Relaxed structures: SnSb2Te4

In SnSb2Te4, every Sn atom was replaced by Ge or Pb. Each began in the structure of SnSb2Te4, and the atoms and the lattice relaxed within its symmetry.

GeSb2Te4 (I-4m2), held on the lattice of SnSb2Te4, relaxed in PBEsol (Quantum ESPRESSO):
{"group": "I-4m2", "cell": {"a": 6.11, "c": 12.182}, "sites": [["Ge", "2a", 0, 0, 0], ["Sb", "2b", 0, 0, 0.5], ["Sb", "2d", 0, 0.5, 0.75], ["Te", "4e", 0, 0, 0.2464], ["Te", "4f", 0, 0.5, 0.5002]]}
